Relaxed structures: Ti2PSb

The amount of Cd in Ti2PSb was varied, by putting it in place of one Sb atom in cells of 32 and 16 atoms. In each cell the atoms and the lattice relaxed.

Ti2PSb (P63/mmc), relaxed in r2SCAN+rVV10 (our DFT code):
{"group": "P6_3/mmc", "cell": {"a": 3.63, "c": 12.527}, "sites": [["P", "2a", 0, 0, 0], ["Sb", "2c", "1/3", "2/3", 0.25], ["Ti", "4f", "1/3", "2/3", 0.6008]]}

Ti2PSb (P63/mmc), relaxed in HISS+SOC (our DFT code):
{"group": "P6_3/mmc", "cell": {"a": 3.602, "c": 12.394}, "sites": [["P", "2a", 0, 0, 0], ["Sb", "2c", "1/3", "2/3", 0.25], ["Ti", "4f", "1/3", "2/3", 0.6004]]}

Ti2PSb (P63/mmc), relaxed in LDA (CP2K):
{"group": "P6_3/mmc", "cell": {"a": 3.571, "c": 12.379}, "sites": [["P", "2a", 0, 0, 0], ["Sb", "2c", "1/3", "2/3", 0.25], ["Ti", "4f", "1/3", "2/3", 0.6005]]}

Cd substituting for Sb in Ti2PSb (P63/mmc), 12.5% Cd, relaxed in r2SCAN (our DFT code):
{"group": "P-6m2", "cell": {"a": 7.229, "c": 12.751}, "sites": [["Cd", "1a", 0, 0, 0], ["P", "2h", "1/3", "2/3", 0.2545], ["P", "6n", 0.3328, 0.1664, 0.2505], ["Sb", "1f", "2/3", "1/3", 0.5], ["Sb", "3j", 0.0029, 0.5014, 0], ["Sb", "3k", 0.166, 0.3321, 0.5], ["Ti", "2g", 0, 0, 0.3509], ["Ti", "2i", "2/3", "1/3", 0.1491], ["Ti", "6n", 0.1716, 0.3432, 0.1546], ["Ti", "6n", 0.5009, 0.0017, 0.3525]]}

Cd substituting for Sb in Ti2PSb (P63/mmc), 12.5% Cd, relaxed in PBEsol (our DFT code):
{"group": "P-6m2", "cell": {"a": 7.132, "c": 12.694}, "sites": [["Cd", "1a", 0, 0, 0], ["P", "2h", "1/3", "2/3", 0.255], ["P", "6n", 0.3326, 0.1663, 0.2505], ["Sb", "1f", "2/3", "1/3", 0.5], ["Sb", "3j", 0.0031, 0.5016, 0], ["Sb", "3k", 0.1662, 0.3324, 0.5], ["Ti", "2g", 0, 0, 0.3507], ["Ti", "2i", "2/3", "1/3", 0.1497], ["Ti", "6n", 0.1715, 0.3431, 0.1545], ["Ti", "6n", 0.5011, 0.0023, 0.3522]]}

Cd substituting for Sb in Ti2PSb (P63/mmc), 12.5% Cd, relaxed in r2SCAN+rVV10 (our DFT code):
{"group": "P-6m2", "cell": {"a": 7.205, "c": 12.72}, "sites": [["Cd", "1a", 0, 0, 0], ["P", "2h", "1/3", "2/3", 0.2544], ["P", "6n", 0.3327, 0.1664, 0.2504], ["Sb", "1f", "2/3", "1/3", 0.5], ["Sb", "3j", 0.0029, 0.5014, 0], ["Sb", "3k", 0.1661, 0.3321, 0.5], ["Ti", "2g", 0, 0, 0.3511], ["Ti", "2i", "2/3", "1/3", 0.1489], ["Ti", "6n", 0.1715, 0.3429, 0.1543], ["Ti", "6n", 0.5009, 0.0017, 0.3526]]}

Cd substituting for Sb in Ti2PSb (P63/mmc), 12.5% Cd, relaxed in HSE06 (our DFT code):
{"group": "P-6m2", "cell": {"a": 7.173, "c": 12.676}, "sites": [["Cd", "1a", 0, 0, 0], ["P", "2h", "1/3", "2/3", 0.2552], ["P", "6n", 0.3329, 0.1665, 0.2509], ["Sb", "1f", "2/3", "1/3", 0.5], ["Sb", "3j", 0.0026, 0.5013, 0], ["Sb", "3k", 0.1658, 0.3317, 0.5], ["Ti", "2g", 0, 0, 0.3506], ["Ti", "2i", "2/3", "1/3", 0.1494], ["Ti", "6n", 0.172, 0.3439, 0.1556], ["Ti", "6n", 0.5008, 0.0016, 0.3523]]}

Cd substituting for Sb in Ti2PSb (P63/mmc), 12.5% Cd, relaxed in LDA (CP2K):
{"group": "P-6m2", "cell": {"a": 7.084, "c": 12.579}, "sites": [["Cd", "1a", 0, 0, 0], ["P", "2h", "1/3", "2/3", 0.2543], ["P", "6n", 0.3327, 0.1663, 0.2504], ["Sb", "1f", "2/3", "1/3", 0.5], ["Sb", "3j", 0.0031, 0.5015, 0], ["Sb", "3k", 0.1662, 0.3325, 0.5], ["Ti", "2g", 0, 0, 0.3508], ["Ti", "2i", "2/3", "1/3", 0.1495], ["Ti", "6n", 0.1712, 0.3423, 0.1539], ["Ti", "6n", 0.501, 0.002, 0.3522]]}

Cd substituting for Sb in Ti2PSb (P63/mmc), 25% Cd, relaxed in r2SCAN (our DFT code):
16
Lattice="3.5949 0 0 -1.7974 3.1133 0 0 0 25.8876" pbc="T T T"
Ti 1.797 1.038 1.066
Cd 0 2.076 3.236
Ti 1.797 1.038 5.406
P 0 0 6.623
Ti 0 2.076 7.936
Sb 1.797 1.038 9.826
Ti 0 2.076 11.723
P 0 0 13.004
Ti 1.797 1.038 14.284
Sb 0 2.076 16.18
Ti 1.797 1.038 18.075
P 0 0 19.356
Ti 0 2.076 20.636
Sb 1.797 1.038 22.534
Ti 0 2.076 24.423
P 0 0 25.737

Cd substituting for Sb in Ti2PSb (P63/mmc), 25% Cd, relaxed in PBEsol (our DFT code):
16
Lattice="3.5508 0 0 -1.7754 3.0751 0 0 0 25.7281" pbc="T T T"
Ti 1.775 1.025 1.072
Cd 0 2.05 3.216
Ti 1.775 1.025 5.36
P 0 0 6.576
Ti 0 2.05 7.875
Sb 1.775 1.025 9.759
Ti 0 2.05 11.65
P 0 0 12.921
Ti 1.775 1.025 14.192
Sb 0 2.05 16.08
Ti 1.775 1.025 17.968
P 0 0 19.239
Ti 0 2.05 20.51
Sb 1.775 1.025 22.401
Ti 0 2.05 24.286
P 0 0 25.584

Cd substituting for Sb in Ti2PSb (P63/mmc), 25% Cd, relaxed in r2SCAN+rVV10 (our DFT code):
16
Lattice="3.5831 0 0 -1.7916 3.1031 0 0 0 25.8095" pbc="T T T"
Ti 1.792 1.034 1.078
Cd 0 2.069 3.226
Ti 1.792 1.034 5.375
P 0 0 6.594
Ti 0 2.069 7.908
Sb 1.792 1.034 9.791
Ti 0 2.069 11.683
P 0 0 12.962
Ti 1.792 1.034 14.242
Sb 0 2.069 16.131
Ti 1.792 1.034 18.02
P 0 0 19.3
Ti 0 2.069 20.579
Sb 1.792 1.034 22.471
Ti 0 2.069 24.354
P 0 0 25.668

Cd substituting for Sb in Ti2PSb (P63/mmc), 25% Cd, relaxed in HSE06 (our DFT code):
16
Lattice="3.5657 0 0 -1.7828 3.088 0 0 0 25.8303" pbc="T T T"
Ti 1.783 1.029 1.016
Cd 0 2.059 3.229
Ti 1.783 1.029 5.442
P 0 0 6.649
Ti 0 2.059 7.949
Sb 1.783 1.029 9.832
Ti 0 2.059 11.719
P 0 0 12.988
Ti 1.783 1.029 14.257
Sb 0 2.059 16.144
Ti 1.783 1.029 18.031
P 0 0 19.3
Ti 0 2.059 20.569
Sb 1.783 1.029 22.456
Ti 0 2.059 24.338
P 0 0 25.638

Cd substituting for Sb in Ti2PSb (P63/mmc), 25% Cd, relaxed in HISS+SOC (our DFT code):
16
Lattice="3.5528 0 0 -1.7764 3.0768 0 0 0 25.7262" pbc="T T T"
Ti 1.776 1.026 1.006
Cd 0 2.051 3.216
Ti 1.776 1.026 5.425
P 0 0 6.629
Ti 0 2.051 7.928
Sb 1.776 1.026 9.799
Ti 0 2.051 11.677
P 0 0 12.939
Ti 1.776 1.026 14.201
Sb 0 2.051 16.079
Ti 1.776 1.026 17.957
P 0 0 19.218
Ti 0 2.051 20.481
Sb 1.776 1.026 22.359
Ti 0 2.051 24.23
P 0 0 25.529

Cd substituting for Sb in Ti2PSb (P63/mmc), 25% Cd, relaxed in LDA (CP2K):
16
Lattice="3.5285 0 0 -1.7643 3.0558 0 0 0 25.4499" pbc="T T T"
Ti 1.764 1.019 1.081
Cd 0 2.037 3.181
Ti 1.764 1.019 5.282
P 0 0 6.489
Ti 0 2.037 7.777
Sb 1.764 1.019 9.642
Ti 0 2.037 11.515
P 0 0 12.776
Ti 1.764 1.019 14.037
Sb 0 2.037 15.906
Ti 1.764 1.019 17.776
P 0 0 19.037
Ti 0 2.037 20.297
Sb 1.764 1.019 22.17
Ti 0 2.037 24.035
P 0 0 25.324
